Relaxed structures from a DFT study of Na on C's site in Si2CN4 (Aea2)

They can include metastable forms and reference structures, such as a clean host or a free molecule. Learned potentials proposed many of the starting structures, and made any amorphous part.

A periodic cell (C11N48NaSi24, charge +2, net moment 1 μB), relaxed in HSE06:
84
Lattice="10.9346 0 0 5.4673 -6.963 -7.2743 5.4673 6.963 -7.2743" pbc="T T T"
C 16.382 0.034 -14.301
N 10.896 0.127 -13.858
N 19.247 -1.198 -11.915
C 19.139 -0.002 -11.933
N 19.025 1.191 -11.911
N 13.812 -1.199 -11.84
C 13.668 -0.01 -11.843
N 13.524 1.181 -11.797
Si 7.69 -4.139 -9.692
Si 13.116 -4.118 -9.668
Si 10.393 -2.767 -9.676
Si 15.885 -2.839 -9.688
Si 16.973 2.738 -9.721
Si 11.446 2.847 -9.68
Si 8.717 4.138 -9.696
Si 14.191 4.183 -9.693
N 16.3 -1.22 -9.433
N 10.69 -1.129 -9.43
C 10.914 0.048 -9.419
C 16.404 -0.031 -9.435
N 11.136 1.227 -9.35
N 16.499 1.17 -9.373
N 17.1 -3.821 -8.937
N 11.618 -3.724 -8.927
N 8.887 -3.176 -8.928
N 14.374 -3.197 -8.938
N 7.522 3.133 -8.94
N 12.959 3.269 -8.933
N 10.23 3.832 -8.94
N 15.745 3.761 -8.944
N 5.691 -5.951 -7.293
Si 6.02 -4.12 -7.261
Si 11.464 -4.118 -7.258
Si 14.209 -2.812 -7.27
Si 7.714 2.772 -7.267
Si 13.052 2.804 -7.285
Si 15.773 3.621 -7.286
Si 10.377 4.19 -7.26
Si 8.728 -2.832 -7.249
C 13.697 0.011 -7.072
N 13.499 1.199 -7.074
N 11.106 -5.747 -7.017
N 13.916 -1.164 -7.024
C 8.172 -0.037 -6.992
N 8.025 1.154 -6.976
N 10.72 5.813 -6.993
N 8.309 -1.226 -6.949
N 7.526 -3.846 -6.506
N 12.979 -3.747 -6.518
N 10.245 -3.156 -6.501
N 15.705 -3.243 -6.498
N 6.181 3.148 -6.472
N 11.589 3.204 -6.511
N 14.327 3.733 -6.504
N 8.869 3.786 -6.513
Si 13.152 -4.149 -4.859
Si 7.678 -4.168 -4.811
Si 4.944 -2.828 -4.828
Si 10.414 -2.826 -4.832
Si 5.993 2.799 -4.76
Si 11.454 2.825 -4.843
Si 8.726 4.145 -4.832
Si 14.189 4.151 -4.814
N 5.334 -1.197 -4.615
C 5.45 -0.006 -4.61
C 10.952 -0.015 -4.631
N 5.558 1.191 -4.562
N 11.09 1.172 -4.645
N 10.83 -1.208 -4.47
N 6.158 -3.793 -4.082
N 11.629 -3.816 -4.095
N 3.419 -3.171 -4.094
N 8.891 -3.162 -4.079
N 7.518 3.165 -4.074
N 12.974 3.167 -4.091
N 4.775 3.811 -4.081
N 10.236 3.764 -4.08
C 2.745 -0.008 -2.191
N 2.619 1.181 -2.183
N 2.733 -1.217 -2.137
N 8.646 -1.112 -2.103
C 8.245 0.033 -2.14
N 7.935 1.182 -2.117
Na 11.124 -0.634 -1.924

A periodic cell (C11N48NaSi24, charge +1), relaxed in HSE06:
84
Lattice="10.9346 0 0 5.4673 -6.963 -7.2743 5.4673 6.963 -7.2743" pbc="T T T"
C 16.408 -0.024 -14.302
N 13.864 -1.242 -11.929
C 13.643 -0.071 -11.905
C 19.119 0.031 -11.91
Na 10.744 0.545 -11.9
N 19.043 1.231 -11.931
N 19.35 -1.145 -11.835
N 13.332 1.094 -11.831
Si 7.67 -4.181 -9.726
Si 13.138 -4.159 -9.704
Si 10.387 -2.85 -9.677
Si 15.878 -2.835 -9.722
Si 11.474 2.82 -9.675
Si 16.902 2.821 -9.702
Si 8.72 4.13 -9.694
Si 14.199 4.151 -9.719
N 16.323 -1.211 -9.493
C 16.393 -0.009 -9.502
N 16.464 1.191 -9.474
N 10.767 -1.209 -9.369
C 10.932 -0.023 -9.369
N 11.078 1.17 -9.448
N 17.068 -3.866 -8.977
N 11.614 -3.814 -8.958
N 8.862 -3.202 -8.954
N 14.351 -3.158 -8.97
N 7.506 3.131 -8.972
N 12.996 3.172 -8.956
N 10.246 3.775 -8.958
N 15.727 3.861 -8.959
Si 5.98 -4.259 -7.319
Si 11.454 -4.167 -7.281
Si 8.684 -2.87 -7.274
Si 14.208 -2.816 -7.291
Si 7.645 2.785 -7.29
Si 13.185 2.837 -7.276
Si 10.409 4.12 -7.278
Si 15.899 4.351 -7.292
N 11.163 -5.808 -6.993
N 8.268 -1.253 -6.985
N 13.997 -1.162 -6.998
C 8.084 -0.064 -7.032
C 13.782 0.021 -7.033
N 7.888 1.122 -7.036
N 13.578 1.204 -7.022
N 10.722 5.76 -7.003
N 5.604 -6.129 -6.941
N 7.484 -3.917 -6.543
N 12.951 -3.726 -6.534
N 15.692 -3.336 -6.527
N 10.206 -3.228 -6.539
N 11.651 3.169 -6.543
N 6.166 3.3 -6.534
N 8.911 3.689 -6.535
N 14.371 3.875 -6.54
Si 13.126 -4.092 -4.865
Si 4.944 -2.83 -4.872
Si 10.379 -2.843 -4.871
Si 5.975 2.834 -4.88
Si 11.481 2.783 -4.874
Si 8.74 4.065 -4.87
Si 14.2 4.162 -4.854
Si 7.656 -4.206 -4.847
N 5.39 -1.207 -4.7
C 5.47 -0.005 -4.714
N 5.552 1.194 -4.692
N 10.704 -1.206 -4.637
C 10.933 -0.029 -4.646
N 11.162 1.148 -4.615
N 6.123 -3.854 -4.106
N 11.614 -3.785 -4.109
N 3.425 -3.152 -4.107
N 8.875 -3.247 -4.111
N 7.496 3.146 -4.11
N 12.984 3.193 -4.117
N 10.249 3.729 -4.115
N 4.783 3.822 -4.096
N 8.295 -1.194 -2.245
C 2.729 -0.028 -2.198
C 8.192 -0.001 -2.218
N 2.608 1.164 -2.218
N 2.857 -1.219 -2.122
N 8.081 1.192 -2.138
N 10.931 -0.056 -0.435

A periodic cell (C11N48NaSi24, net moment 1 μB), relaxed in HSE06:
84
Lattice="10.9346 0 0 5.4673 -6.963 -7.2743 5.4673 6.963 -7.2743" pbc="T T T"
C 16.391 0.036 -14.287
N 19.028 1.239 -11.946
N 13.901 -1.222 -11.849
C 13.671 -0.048 -11.803
C 19.13 0.05 -11.848
N 19.215 -1.138 -11.69
N 13.455 1.128 -11.692
Si 7.674 -4.182 -9.684
Si 13.079 -4.097 -9.664
Si 8.74 4.12 -9.665
Si 14.249 4.195 -9.683
Si 15.913 -2.908 -9.633
Si 10.338 -2.752 -9.635
Si 16.917 2.805 -9.635
Si 11.508 2.86 -9.636
N 16.355 -1.258 -9.403
N 10.649 -1.109 -9.366
C 16.422 -0.052 -9.425
C 10.912 0.061 -9.37
N 16.489 1.156 -9.409
N 11.171 1.232 -9.313
N 17.056 -4.025 -8.919
N 11.586 -3.692 -8.906
N 8.822 -3.171 -8.897
N 14.357 -3.196 -8.921
N 7.535 3.121 -8.921
N 13.029 3.275 -8.901
N 10.267 3.826 -8.917
N 15.794 3.946 -8.92
N 5.616 -6.415 -7.471
Si 5.915 -4.647 -7.252
Si 11.426 -4.091 -7.244
Si 8.59 -2.889 -7.212
Si 14.239 -2.82 -7.24
Si 7.639 2.828 -7.221
Si 13.263 2.922 -7.228
Si 10.43 4.163 -7.237
Si 15.959 4.594 -7.22
N 11.122 -5.743 -7
N 14.043 -1.12 -7.027
C 8.01 -0.051 -6.955
C 13.848 0.073 -7.03
N 13.665 1.267 -6.993
N 10.721 5.815 -6.985
N 8.17 -1.247 -6.917
N 7.835 1.144 -6.942
N 5.322 6.319 -6.893
N 7.455 -4.021 -6.508
N 12.917 -3.652 -6.484
N 15.692 -3.444 -6.501
N 10.157 -3.187 -6.496
N 11.705 3.243 -6.507
N 6.18 3.444 -6.484
N 8.943 3.702 -6.479
N 14.421 4.013 -6.503
Si 4.962 -2.859 -4.877
Si 11.502 2.834 -4.854
Si 5.953 2.892 -4.855
Si 7.652 -4.223 -4.803
Si 13.138 -4.097 -4.832
Si 10.384 -2.853 -4.832
N 5.329 -1.181 -4.759
C 5.443 0.022 -4.767
Si 8.747 4.098 -4.809
Si 14.195 4.24 -4.803
C 10.96 -0.019 -4.726
N 5.553 1.224 -4.746
N 11.159 1.16 -4.722
N 10.782 -1.204 -4.573
N 11.618 -3.788 -4.053
N 8.879 -3.209 -4.075
N 3.437 -3.146 -4.075
N 7.483 3.176 -4.072
N 12.994 3.195 -4.081
N 6.167 -3.772 -4.043
N 10.254 3.708 -4.048
N 4.756 3.836 -4.036
N 2.769 1.17 -2.283
N 8.547 -1.089 -2.229
Na 11.12 -0.542 -2.165
C 2.815 -0.023 -2.208
C 8.172 0.055 -2.188
N 2.77 -1.227 -2.107
N 7.846 1.202 -2.114

A periodic cell (C11N48NaSi24, charge -1), relaxed in HSE06:
84
Lattice="10.9346 0 0 5.4673 -6.963 -7.2743 5.4673 6.963 -7.2743" pbc="T T T"
C 16.405 0.001 -14.316
Na 10.893 0.063 -12.18
N 13.967 -1.216 -11.882
C 13.676 -0.057 -11.869
C 19.107 0.052 -11.869
N 18.93 1.234 -11.906
N 19.369 -1.118 -11.759
N 13.314 1.089 -11.781
Si 7.644 -4.174 -9.709
Si 13.109 -4.131 -9.709
Si 15.906 -2.883 -9.672
Si 10.352 -2.826 -9.677
Si 11.501 2.845 -9.679
Si 16.893 2.865 -9.668
Si 8.743 4.137 -9.703
Si 14.225 4.167 -9.712
N 16.314 -1.215 -9.476
C 16.4 -0.009 -9.486
N 16.486 1.197 -9.466
N 10.744 -1.177 -9.436
C 10.925 0.009 -9.414
N 11.102 1.196 -9.442
N 17.052 -3.953 -8.951
N 14.341 -3.168 -8.97
N 7.523 3.156 -8.968
N 15.75 3.944 -8.95
N 11.593 -3.765 -8.949
N 8.835 -3.177 -8.941
N 13.02 3.19 -8.943
N 10.263 3.782 -8.946
Si 5.873 -4.688 -7.296
Si 11.425 -4.122 -7.274
Si 8.599 -2.885 -7.255
Si 14.239 -2.848 -7.279
Si 7.621 2.85 -7.273
Si 13.26 2.887 -7.259
Si 10.439 4.127 -7.269
Si 15.983 4.691 -7.294
N 5.372 -6.24 -7.079
N 11.11 -5.773 -7.014
N 8.22 -1.224 -6.999
N 14.011 -1.158 -7.031
C 8.036 -0.032 -7.029
C 13.825 0.034 -7.043
N 7.844 1.16 -7.018
N 13.646 1.227 -7.017
N 10.767 5.776 -7.016
N 5.547 6.244 -7.048
N 7.455 -3.975 -6.554
N 12.92 -3.693 -6.522
N 15.693 -3.425 -6.544
N 10.17 -3.191 -6.539
N 11.691 3.185 -6.538
N 6.165 3.435 -6.546
N 8.94 3.702 -6.522
N 14.404 3.973 -6.55
Si 7.635 -4.212 -4.873
Si 13.113 -4.078 -4.856
Si 4.953 -2.86 -4.929
Si 10.358 -2.833 -4.865
Si 11.504 2.803 -4.868
Si 5.97 2.885 -4.928
Si 8.763 4.083 -4.854
Si 14.21 4.204 -4.868
N 5.337 -1.188 -4.805
C 5.46 0.013 -4.809
N 5.582 1.214 -4.785
C 10.933 -0.017 -4.659
N 11.203 1.151 -4.655
N 10.664 -1.185 -4.631
N 6.149 -3.788 -4.087
N 11.605 -3.75 -4.092
N 8.872 -3.263 -4.106
N 3.436 -3.156 -4.114
N 7.486 3.188 -4.114
N 12.993 3.225 -4.111
N 10.26 3.714 -4.09
N 4.774 3.815 -4.088
N 8.277 -1.176 -2.303
C 8.144 0.013 -2.251
N 2.681 1.179 -2.282
C 2.78 -0.013 -2.227
N 7.969 1.198 -2.18
N 2.919 -1.202 -2.148

A periodic cell (C11N48NaSi24, charge -2, net moment 1 μB), relaxed in HSE06:
84
Lattice="10.9346 0 0 5.4673 -6.963 -7.2743 5.4673 6.963 -7.2743" pbc="T T T"
C 15.681 0.029 -13.658
C 14.43 0.014 -12.574
N 13.937 -1.142 -12.163
N 13.892 1.132 -12.166
Na 11.765 -0.304 -12.12
N 19.512 -1.091 -11.753
C 19.153 0.057 -11.826
N 18.833 1.207 -11.815
Si 7.616 -4.162 -9.725
Si 13.083 -4.124 -9.701
Si 15.844 -2.836 -9.678
Si 11.511 2.802 -9.675
Si 16.878 2.905 -9.683
Si 8.771 4.122 -9.715
Si 14.193 4.19 -9.716
Si 10.372 -2.895 -9.65
N 10.817 -1.24 -9.456
C 16.351 0.037 -9.486
N 16.445 1.242 -9.477
N 16.265 -1.171 -9.449
C 10.964 -0.046 -9.4
N 11.132 1.144 -9.369
N 17.008 -3.929 -8.967
N 8.819 -3.191 -8.952
N 7.508 3.18 -8.979
N 10.289 3.797 -8.955
N 11.55 -3.9 -8.905
N 14.297 -3.142 -8.94
N 13.037 3.16 -8.942
N 15.736 3.985 -8.94
Si 5.894 -4.59 -7.309
Si 8.585 -2.881 -7.268
Si 7.612 2.823 -7.293
Si 13.237 2.902 -7.25
Si 15.939 4.649 -7.29
N 16.267 6.338 -7.26
Si 11.294 -4.315 -7.182
Si 14.159 -2.877 -7.243
Si 10.399 4.234 -7.242
C 7.935 -0.058 -7.085
N 7.696 1.121 -7.104
N 8.143 -1.242 -7.032
N 13.946 -1.173 -6.959
C 13.786 0.028 -6.988
N 13.636 1.229 -6.972
N 5.589 -6.319 -6.863
N 10.554 5.83 -6.869
N 10.77 -5.786 -6.696
N 7.397 -3.949 -6.584
N 10.149 -3.102 -6.558
N 12.869 -3.787 -6.519
N 15.648 -3.475 -6.535
N 11.694 3.26 -6.541
N 6.161 3.448 -6.542
N 8.949 3.55 -6.537
N 14.407 4.003 -6.544
Si 7.78 -4.325 -4.916
Si 5.004 -2.95 -4.907
Si 10.338 -2.773 -4.882
Si 5.996 2.858 -4.914
Si 11.476 2.875 -4.883
Si 8.76 4.186 -4.929
Si 13.082 -4.105 -4.846
N 5.395 -1.256 -4.796
C 5.525 -0.051 -4.806
N 5.655 1.154 -4.798
Si 14.229 4.221 -4.844
C 10.915 0.047 -4.668
N 11.201 1.211 -4.68
N 10.634 -1.118 -4.616
N 6.21 -3.931 -4.11
N 11.598 -3.669 -4.084
N 3.462 -3.215 -4.12
N 8.854 -3.182 -4.108
N 7.482 3.251 -4.104
N 12.976 3.269 -4.113
N 4.771 3.749 -4.074
N 10.233 3.753 -4.08
C 2.749 -0.017 -2.269
N 2.582 1.171 -2.288
N 2.916 -1.203 -2.23
N 8.205 -1.175 -2.214
C 8.147 0.022 -2.237
N 8.087 1.22 -2.239

A periodic cell (C11N48NaSi24, charge -3), relaxed in HSE06:
84
Lattice="10.9346 0 0 5.4673 -6.963 -7.2743 5.4673 6.963 -7.2743" pbc="T T T"
C 15.686 0.037 -13.659
C 14.442 0.034 -12.569
Na 11.788 -0.222 -12.307
N 13.896 1.159 -12.189
N 13.965 -1.117 -12.129
N 19.479 -1.108 -11.763
C 19.143 0.045 -11.826
N 18.826 1.198 -11.79
Si 7.609 -4.151 -9.706
Si 13.078 -4.12 -9.703
Si 10.366 -2.89 -9.653
Si 15.852 -2.854 -9.663
Si 11.506 2.808 -9.678
Si 16.877 2.905 -9.677
Si 8.768 4.13 -9.714
Si 14.198 4.182 -9.704
N 10.812 -1.235 -9.464
C 16.357 0.028 -9.479
N 16.463 1.233 -9.474
N 16.259 -1.178 -9.439
C 10.959 -0.042 -9.421
N 11.12 1.15 -9.383
N 17.012 -3.928 -8.957
N 7.508 3.191 -8.975
N 11.549 -3.887 -8.9
N 8.82 -3.175 -8.946
N 14.296 -3.154 -8.937
N 13.027 3.158 -8.939
N 10.285 3.802 -8.948
N 15.73 3.964 -8.942
Si 5.863 -4.667 -7.287
Si 8.59 -2.863 -7.26
Si 7.598 2.85 -7.284
Si 15.96 4.698 -7.288
Si 11.297 -4.303 -7.179
Si 14.168 -2.892 -7.237
Si 13.227 2.896 -7.245
Si 10.396 4.24 -7.234
C 7.969 -0.026 -7.085
N 7.713 1.149 -7.097
N 5.499 6.255 -7.119
N 5.389 -6.229 -7.011
N 8.202 -1.205 -7.039
N 13.917 -1.188 -6.959
C 13.753 0.011 -6.996
N 13.594 1.21 -6.989
N 10.561 5.836 -6.866
N 10.775 -5.782 -6.709
N 7.398 -3.891 -6.577
N 12.873 -3.799 -6.513
N 15.657 -3.441 -6.538
N 10.163 -3.089 -6.55
N 11.678 3.253 -6.535
N 6.145 3.432 -6.54
N 8.937 3.581 -6.53
N 14.398 3.959 -6.538
Si 7.777 -4.296 -4.934
Si 5.004 -2.945 -4.916
Si 10.344 -2.776 -4.87
Si 5.992 2.868 -4.916
Si 11.471 2.878 -4.872
Si 8.758 4.208 -4.917
Si 14.223 4.204 -4.855
Si 13.091 -4.119 -4.842
N 5.387 -1.248 -4.777
C 5.526 -0.045 -4.792
N 5.667 1.158 -4.785
C 10.92 0.044 -4.655
N 11.196 1.21 -4.68
N 10.65 -1.122 -4.594
N 6.21 -3.914 -4.106
N 11.603 -3.681 -4.083
N 3.464 -3.219 -4.115
N 8.856 -3.173 -4.102
N 7.476 3.272 -4.101
N 12.968 3.266 -4.102
N 4.758 3.735 -4.067
N 10.227 3.754 -4.072
N 2.932 -1.19 -2.251
C 2.761 -0.004 -2.271
N 2.611 1.186 -2.29
N 8.044 1.213 -2.276
N 8.217 -1.177 -2.199
C 8.139 0.019 -2.239

A periodic cell (C11N48NaSi24, charge -3), relaxed in HSE06:
84
Lattice="10.9346 0 0 5.4673 -6.963 -7.2743 5.4673 6.963 -7.2743" pbc="T T T"
C 16.404 -0.003 -14.348
Na 10.926 0.01 -13.136
N 13.879 -1.151 -11.829
N 18.986 1.158 -11.828
C 13.684 0.035 -11.636
C 19.119 -0.039 -11.649
N 19.289 -1.201 -11.439
N 13.466 1.187 -11.417
Si 7.758 -3.995 -9.767
Si 10.477 -2.81 -9.781
Si 11.39 2.823 -9.78
Si 14.115 3.997 -9.773
Si 13.159 -4.224 -9.74
Si 15.906 -2.85 -9.692
N 11.042 -1.191 -9.679
C 10.932 0.008 -9.667
N 10.822 1.207 -9.662
Si 16.902 2.838 -9.692
Si 8.704 4.229 -9.739
N 16.133 -1.176 -9.419
C 16.401 -0.005 -9.439
N 16.67 1.167 -9.411
N 11.665 -3.798 -8.966
N 14.4 -3.306 -8.972
N 8.974 -3.044 -8.97
N 12.894 3.059 -8.972
N 7.472 3.299 -8.97
N 10.201 3.809 -8.967
N 17.181 -3.73 -8.94
N 15.626 3.725 -8.948
N 9.15 -0.79 -7.378
N 12.747 0.795 -7.402
Si 11.459 -4.152 -7.293
Si 14.212 -2.955 -7.3
Si 8.891 -2.487 -7.325
Si 12.979 2.492 -7.331
Si 7.654 2.949 -7.297
Si 10.411 4.149 -7.291
Si 6.307 -3.856 -7.187
C 13.271 -0.27 -7.241
C 8.606 0.268 -7.228
Si 15.567 3.862 -7.194
N 10.975 -5.767 -7.06
N 13.762 -1.346 -7.049
N 8.092 1.335 -7.046
N 10.898 5.76 -7.044
N 15.709 -3.21 -6.552
N 6.156 3.208 -6.553
N 12.994 -3.917 -6.535
N 10.315 -3.124 -6.538
N 7.518 -2.855 -6.463
N 14.348 2.869 -6.467
N 11.551 3.111 -6.542
N 8.876 3.909 -6.537
N 6.79 -5.222 -6.364
N 15.085 5.223 -6.366
Si 7.523 -4.249 -5.103
Si 14.338 4.246 -5.11
Si 4.9 -2.794 -4.891
Si 6.032 2.81 -4.888
Si 13.122 -4.205 -4.833
Si 10.35 -2.851 -4.837
Si 11.521 2.837 -4.839
Si 8.754 4.201 -4.836
N 5.085 -1.124 -4.674
C 5.465 0.01 -4.686
C 10.94 -0.009 -4.572
N 5.844 1.144 -4.642
N 10.704 -1.19 -4.54
N 11.175 1.172 -4.548
N 8.865 -3.325 -4.156
N 13.004 3.305 -4.153
N 11.605 -3.798 -4.102
N 6.139 -3.658 -4.109
N 3.379 -3.164 -4.128
N 7.552 3.178 -4.125
N 4.79 3.673 -4.109
N 10.263 3.775 -4.099
N 8.212 -1.304 -2.335
C 8.114 -0.114 -2.295
C 2.82 0.118 -2.283
N 2.74 1.31 -2.319
N 2.91 -1.087 -2.213
N 8.004 1.089 -2.222

A periodic cell (C11N48NaSi24, charge +1), relaxed in DD-RSH-CAM:
84
Lattice="10.9346 0 0 5.4673 -6.963 -7.2743 5.4673 6.963 -7.2743" pbc="T T T"
C 16.402 -0.029 -14.338
Na 10.798 0.383 -11.974
N 13.884 -1.209 -11.923
N 19.389 -1.17 -11.899
C 13.646 -0.049 -11.943
C 19.128 -0.006 -11.93
N 13.313 1.106 -11.927
N 19.004 1.182 -11.92
Si 7.673 -4.175 -9.709
Si 13.135 -4.172 -9.695
Si 10.4 -2.863 -9.682
Si 15.858 -2.82 -9.715
Si 11.462 2.812 -9.675
Si 16.913 2.819 -9.679
Si 8.717 4.129 -9.685
Si 14.2 4.135 -9.69
N 16.232 -1.191 -9.5
C 16.387 -0.006 -9.511
N 11.097 1.15 -9.514
N 16.544 1.175 -9.489
N 10.748 -1.207 -9.447
C 10.929 -0.031 -9.432
N 17.092 -3.78 -8.956
N 11.629 -3.795 -8.933
N 8.892 -3.227 -8.938
N 14.363 -3.213 -8.944
N 7.498 3.171 -8.942
N 12.97 3.177 -8.942
N 10.23 3.746 -8.94
N 15.704 3.792 -8.93
Si 11.461 -4.178 -7.265
Si 6.009 -4.069 -7.3
Si 8.732 -2.836 -7.273
Si 14.186 -2.825 -7.281
Si 7.65 2.794 -7.273
Si 13.151 2.806 -7.27
Si 10.401 4.118 -7.267
Si 15.889 4.283 -7.252
C 8.166 -0.033 -7.072
C 13.691 -0.012 -7.07
N 7.969 1.141 -7.067
N 13.473 1.157 -7.07
N 5.633 -5.959 -6.991
N 11.148 -5.819 -7.03
N 8.363 -1.211 -7.042
N 13.905 -1.187 -7.035
N 10.72 5.762 -7.048
N 7.494 -3.807 -6.514
N 12.961 -3.765 -6.511
N 15.685 -3.262 -6.5
N 10.223 -3.235 -6.511
N 6.163 3.216 -6.51
N 11.637 3.176 -6.52
N 8.9 3.717 -6.517
N 14.366 3.761 -6.511
Si 5.992 2.804 -4.858
Si 11.469 2.783 -4.856
Si 8.735 4.088 -4.856
Si 14.2 4.121 -4.853
Si 7.66 -4.175 -4.835
Si 13.122 -4.135 -4.842
Si 4.926 -2.82 -4.834
Si 10.392 -2.839 -4.845
C 5.472 -0.014 -4.664
C 10.927 -0.027 -4.65
N 5.315 -1.2 -4.649
N 10.7 -1.197 -4.636
N 11.153 1.143 -4.629
N 5.633 1.165 -4.637
N 6.131 -3.829 -4.097
N 11.623 -3.778 -4.083
N 8.892 -3.257 -4.082
N 3.423 -3.204 -4.085
N 7.493 3.183 -4.085
N 12.965 3.201 -4.089
N 10.234 3.722 -4.095
N 4.774 3.765 -4.086
N 2.906 -1.198 -2.187
N 8.353 -1.197 -2.224
C 2.722 -0.022 -2.217
C 8.192 -0.017 -2.23
N 2.538 1.158 -2.196
N 8.027 1.164 -2.19
N 10.954 0.146 -0.45

A periodic cell (C11N48NaSi24, net moment 1 μB), relaxed in DD-RSH-CAM:
84
Lattice="10.9346 0 0 5.4673 -6.963 -7.2743 5.4673 6.963 -7.2743" pbc="T T T"
C 16.395 0.026 -14.313
N 13.914 -1.206 -11.863
C 19.123 0.045 -11.852
N 18.962 1.223 -11.915
C 13.672 -0.041 -11.836
N 13.446 1.127 -11.752
N 19.263 -1.134 -11.729
Si 7.669 -4.174 -9.671
Si 13.089 -4.099 -9.657
Si 8.75 4.114 -9.661
Si 14.232 4.191 -9.671
Si 15.902 -2.887 -9.625
Si 10.352 -2.774 -9.635
Si 11.507 2.84 -9.634
Si 16.918 2.826 -9.628
N 16.307 -1.225 -9.415
N 10.663 -1.126 -9.398
C 10.927 0.036 -9.408
C 16.413 -0.029 -9.436
N 11.19 1.199 -9.367
N 16.518 1.169 -9.421
N 17.058 -3.983 -8.902
N 11.597 -3.704 -8.891
N 8.842 -3.191 -8.889
N 14.357 -3.199 -8.905
N 7.522 3.162 -8.901
N 13.02 3.262 -8.888
N 10.261 3.782 -8.897
N 15.776 3.946 -8.91
N 16.539 -6.404 -7.488
Si 5.91 -4.613 -7.244
Si 11.43 -4.105 -7.231
Si 8.607 -2.882 -7.211
Si 14.226 -2.825 -7.229
Si 7.645 2.834 -7.214
Si 13.252 2.907 -7.217
Si 10.43 4.157 -7.228
Si 15.956 4.583 -7.215
N 11.132 -5.761 -7.021
N 8.221 -1.226 -6.951
N 14.007 -1.128 -7.025
C 8.044 -0.039 -6.986
C 13.82 0.058 -7.029
N 7.861 1.147 -6.977
N 13.638 1.245 -6.998
N 10.72 5.814 -7.024
N 5.334 6.321 -6.905
N 7.447 -3.979 -6.497
N 12.921 -3.673 -6.467
N 15.683 -3.425 -6.486
N 10.164 -3.201 -6.479
N 11.701 3.244 -6.486
N 6.184 3.435 -6.478
N 8.943 3.706 -6.466
N 14.424 3.984 -6.494
Si 4.963 -2.859 -4.863
Si 5.963 2.884 -4.851
Si 7.656 -4.21 -4.802
Si 13.133 -4.105 -4.814
Si 10.383 -2.841 -4.822
N 5.302 -1.175 -4.753
C 5.455 0.016 -4.766
N 5.605 1.206 -4.752
Si 11.497 2.839 -4.834
Si 8.746 4.113 -4.802
Si 14.202 4.228 -4.799
C 10.947 -0.004 -4.709
N 11.165 1.164 -4.693
N 10.744 -1.18 -4.582
N 3.449 -3.18 -4.061
N 8.888 -3.215 -4.058
N 7.479 3.202 -4.057
N 12.983 3.217 -4.061
N 6.177 -3.76 -4.032
N 11.625 -3.753 -4.037
N 10.247 3.716 -4.035
N 4.752 3.799 -4.028
N 2.694 1.161 -2.277
N 8.511 -1.098 -2.231
C 2.809 -0.02 -2.222
C 8.173 0.051 -2.204
N 7.881 1.2 -2.151
N 2.835 -1.217 -2.143
Na 11.109 -0.551 -2.148

A periodic cell (C11N48NaSi24, charge -1), relaxed in DD-RSH-CAM:
84
Lattice="10.9346 0 0 5.4673 -6.963 -7.2743 5.4673 6.963 -7.2743" pbc="T T T"
C 16.401 0.001 -14.342
Na 10.904 0.048 -12.201
N 13.967 -1.202 -11.9
C 13.68 -0.049 -11.889
C 19.106 0.045 -11.888
N 18.892 1.215 -11.914
N 19.396 -1.112 -11.799
N 13.327 1.094 -11.814
Si 7.64 -4.178 -9.695
Si 13.109 -4.131 -9.702
Si 15.899 -2.877 -9.66
Si 10.356 -2.83 -9.671
Si 11.502 2.841 -9.672
Si 16.895 2.868 -9.657
Si 8.748 4.135 -9.696
Si 14.223 4.174 -9.698
N 10.718 -1.169 -9.469
N 16.283 -1.2 -9.484
C 16.399 -0.005 -9.494
N 11.134 1.18 -9.472
N 16.514 1.191 -9.48
C 10.928 0.006 -9.445
N 17.055 -3.931 -8.934
N 11.605 -3.745 -8.93
N 8.849 -3.205 -8.93
N 14.346 -3.191 -8.948
N 7.515 3.183 -8.948
N 13.008 3.212 -8.928
N 10.254 3.753 -8.929
N 15.741 3.928 -8.933
Si 5.873 -4.683 -7.287
Si 11.425 -4.126 -7.263
Si 8.608 -2.882 -7.251
Si 14.235 -2.85 -7.265
Si 7.627 2.852 -7.263
Si 13.251 2.884 -7.251
Si 10.435 4.129 -7.262
Si 15.988 4.684 -7.284
N 5.4 -6.237 -7.086
C 8.058 -0.026 -7.05
C 13.802 0.028 -7.059
N 5.52 6.24 -7.058
N 11.121 -5.783 -7.044
N 8.252 -1.21 -7.028
N 13.994 -1.156 -7.047
N 7.863 1.158 -7.04
N 13.611 1.212 -7.039
N 10.747 5.785 -7.048
N 7.451 -3.946 -6.534
N 12.918 -3.697 -6.508
N 15.685 -3.42 -6.526
N 10.167 -3.209 -6.518
N 11.691 3.205 -6.518
N 6.176 3.425 -6.525
N 8.942 3.703 -6.506
N 14.41 3.947 -6.533
Si 7.642 -4.199 -4.86
Si 4.951 -2.863 -4.915
Si 10.364 -2.824 -4.853
Si 11.498 2.808 -4.854
Si 5.972 2.877 -4.913
Si 14.207 4.194 -4.858
Si 13.109 -4.089 -4.846
N 5.305 -1.183 -4.796
C 5.462 0.007 -4.804
N 5.618 1.196 -4.786
Si 8.76 4.094 -4.843
N 10.659 -1.17 -4.657
C 10.93 -0.009 -4.677
N 11.201 1.152 -4.671
N 6.158 -3.776 -4.074
N 11.613 -3.732 -4.075
N 8.881 -3.256 -4.09
N 3.443 -3.192 -4.096
N 7.479 3.21 -4.099
N 12.981 3.235 -4.09
N 10.251 3.714 -4.074
N 4.764 3.791 -4.073
N 8.312 -1.161 -2.297
C 8.149 0.017 -2.261
N 2.634 1.164 -2.287
N 2.957 -1.193 -2.191
C 2.777 -0.016 -2.248
N 7.946 1.191 -2.212
